Relaxed structures: NiSe

Films of NiSe with (10-10) faces were cut to different thicknesses. Each has the bulk's composition, and bare surfaces. The in-plane lattice was held at the bulk's, and all atoms relaxed.

NiSe (P63/mmc), relaxed in BLYP (SIESTA):
{"group": "P6_3/mmc", "cell": {"a": 3.802, "c": 5.507}, "sites": [["Ni", "2a", 0, 0, 0], ["Se", "2c", "1/3", "2/3", 0.25]]}

The (10-10) surface of NiSe (P63/mmc), 6.3 Å film, relaxed in r2SCAN (VASP):
8
Lattice="3.6521 0 0 0 5.2624 0 0 0 18.267" pbc="T T F"
Se 0 1.316 6.575
Ni 1.826 0.061 7.676
Ni 1.826 2.57 7.676
Se 0 3.947 8.454
Se 1.826 1.316 9.813
Ni 0 2.692 10.591
Ni 0 5.202 10.591
Se 1.826 3.947 11.692

The (10-10) surface of NiSe (P63/mmc), 6.3 Å film, relaxed in PBEsol (VASP):
8
Lattice="3.6518 0 0 0 5.1043 0 0 0 18.267" pbc="T T F"
Se 0 1.276 6.602
Ni 1.826 0.044 7.675
Ni 1.826 2.508 7.675
Se 0 3.828 8.478
Se 1.826 1.276 9.789
Ni 0 2.596 10.592
Ni 0 5.06 10.592
Se 1.826 3.828 11.665

The (10-10) surface of NiSe (P63/mmc), 6.3 Å film, relaxed in BLYP (SIESTA):
8
Lattice="3.8024 0 0 0 5.5075 0 0 0 18.267" pbc="T T F"
Se 0 1.377 6.468
Ni 1.901 0.082 7.597
Ni 1.901 2.672 7.597
Se 0 4.131 8.422
Se 1.901 1.377 9.845
Ni 0 2.836 10.67
Ni 0 5.426 10.67
Se 1.901 4.131 11.799

The (10-10) surface of NiSe (P63/mmc), 9.5 Å film, relaxed in r2SCAN (VASP):
12
Lattice="3.6521 0 0 0 5.2624 0 0 0 21.4272" pbc="T T F"
Se 0 1.316 6.553
Ni 1.826 0.049 7.635
Ni 1.826 2.583 7.635
Se 0 3.947 8.497
Se 1.826 1.316 9.727
Ni 0 0 10.714
Ni 0 2.631 10.714
Se 1.826 3.947 11.7
Se 0 1.316 12.93
Ni 1.826 2.68 13.792
Ni 1.826 5.214 13.792
Se 0 3.947 14.874

The (10-10) surface of NiSe (P63/mmc), 9.5 Å film, relaxed in PBEsol (VASP):
12
Lattice="3.6518 0 0 0 5.1043 0 0 0 21.4272" pbc="T T F"
Se 0 1.276 6.583
Ni 1.826 0.034 7.638
Ni 1.826 2.518 7.638
Se 0 3.828 8.519
Se 1.826 1.276 9.729
Ni 0 0 10.714
Ni 0 2.552 10.714
Se 1.826 3.828 11.698
Se 0 1.276 12.908
Ni 1.826 2.586 13.789
Ni 1.826 5.07 13.789
Se 0 3.828 14.844

The (10-10) surface of NiSe (P63/mmc), 9.5 Å film, relaxed in BLYP (SIESTA):
12
Lattice="3.8024 0 0 0 5.5075 0 0 0 21.4272" pbc="T T F"
Se 0 1.377 6.38
Ni 1.901 0.067 7.501
Ni 1.901 2.687 7.501
Se 0 4.131 8.393
Se 1.901 1.377 9.696
Ni 0 0 10.714
Ni 0 2.754 10.714
Se 1.901 4.131 11.732
Se 0 1.377 13.034
Ni 1.901 2.821 13.927
Ni 1.901 5.44 13.927
Se 0 4.131 15.048

The (10-10) surface of NiSe (P63/mmc), 12.6 Å film, relaxed in r2SCAN (VASP):
16
Lattice="3.6521 0 0 0 5.2624 0 0 0 24.5874" pbc="T T F"
Se 0 1.316 6.543
Ni 1.826 0.047 7.629
Ni 1.826 2.584 7.629
Se 0 3.947 8.499
Se 1.826 1.316 9.712
Ni 0 0 10.683
Ni 0 2.631 10.683
Se 1.826 3.947 11.735
Se 0 1.316 12.852
Ni 1.826 0 13.905
Ni 1.826 2.631 13.905
Se 0 3.947 14.876
Se 1.826 1.316 16.088
Ni 0 2.678 16.959
Ni 0 5.216 16.959
Se 1.826 3.947 18.044

The (10-10) surface of NiSe (P63/mmc), 12.6 Å film, relaxed in PBEsol (VASP):
16
Lattice="3.6518 0 0 0 5.1043 0 0 0 24.5874" pbc="T T F"
Se 0 1.276 6.578
Ni 1.826 0.03 7.63
Ni 1.826 2.522 7.63
Se 0 3.828 8.523
Se 1.826 1.276 9.716
Ni 0 2.553 10.686
Ni 0 5.104 10.686
Se 1.826 3.828 11.74
Se 0 1.276 12.847
Ni 1.826 0.001 13.901
Ni 1.826 2.551 13.901
Se 0 3.828 14.871
Se 1.826 1.276 16.065
Ni 0 2.582 16.957
Ni 0 5.074 16.957
Se 1.826 3.828 18.01

The (10-10) surface of NiSe (P63/mmc), 12.6 Å film, relaxed in BLYP (SIESTA):
16
Lattice="3.8024 0 0 0 5.5075 0 0 0 24.5874" pbc="T T F"
Se 0 1.377 6.306
Ni 1.901 0.066 7.428
Ni 1.901 2.688 7.428
Se 0 4.131 8.333
Se 1.901 1.377 9.613
Ni 0 0.002 10.632
Ni 0 2.751 10.632
Se 1.901 4.131 11.702
Se 0 1.377 12.885
Ni 1.901 2.756 13.955
Ni 1.901 5.505 13.955
Se 0 4.131 14.974
Se 1.901 1.377 16.255
Ni 0 2.819 17.16
Ni 0 5.442 17.16
Se 1.901 4.131 18.281

The (10-10) surface of NiSe (P63/mmc), 15.8 Å film, relaxed in r2SCAN (VASP):
20
Lattice="3.6521 0 0 0 5.2624 0 0 0 27.7476" pbc="T T F"
Se 0 1.316 6.535
Ni 1.826 0.048 7.615
Ni 1.826 2.584 7.615
Se 0 3.947 8.492
Se 1.826 1.316 9.699
Ni 0 0.001 10.672
Ni 0 2.631 10.672
Se 1.826 3.947 11.733
Se 0 1.316 12.834
Ni 1.826 0 13.874
Ni 1.826 2.631 13.874
Se 0 3.947 14.914
Se 1.826 1.316 16.014
Ni 0 2.632 17.076
Ni 0 5.262 17.076
Se 1.826 3.947 18.049
Se 0 1.316 19.255
Ni 1.826 2.679 20.133
Ni 1.826 5.215 20.133
Se 0 3.947 21.213

The (10-10) surface of NiSe (P63/mmc), 15.8 Å film, relaxed in PBEsol (VASP):
20
Lattice="3.6518 0 0 0 5.1043 0 0 0 27.7476" pbc="T T F"
Se 0 1.276 6.576
Ni 1.826 0.031 7.624
Ni 1.826 2.521 7.624
Se 0 3.828 8.522
Se 1.826 1.276 9.711
Ni 0 0 10.685
Ni 0 2.552 10.685
Se 1.826 3.828 11.742
Se 0 1.276 12.836
Ni 1.826 0 13.874
Ni 1.826 2.552 13.874
Se 0 3.828 14.912
Se 1.826 1.276 16.006
Ni 0 0 17.063
Ni 0 2.552 17.063
Se 1.826 3.828 18.036
Se 0 1.276 19.225
Ni 1.826 2.583 20.123
Ni 1.826 5.073 20.123
Se 0 3.828 21.171

The (10-10) surface of NiSe (P63/mmc), 15.8 Å film, relaxed in BLYP (SIESTA):
20
Lattice="3.8024 0 0 0 5.5075 0 0 0 27.7476" pbc="T T F"
Se 0 1.377 6.243
Ni 1.901 0.067 7.362
Ni 1.901 2.687 7.362
Se 0 4.131 8.271
Se 1.901 1.377 9.544
Ni 0 0.002 10.563
Ni 0 2.751 10.563
Se 1.901 4.131 11.648
Se 0 1.377 12.799
Ni 1.901 0 13.874
Ni 1.901 2.754 13.874
Se 0 4.131 14.949
Se 1.901 1.377 16.099
Ni 0 2.756 17.185
Ni 0 5.505 17.185
Se 1.901 4.131 18.204
Se 0 1.377 19.476
Ni 1.901 2.821 20.386
Ni 1.901 5.441 20.386
Se 0 4.131 21.505
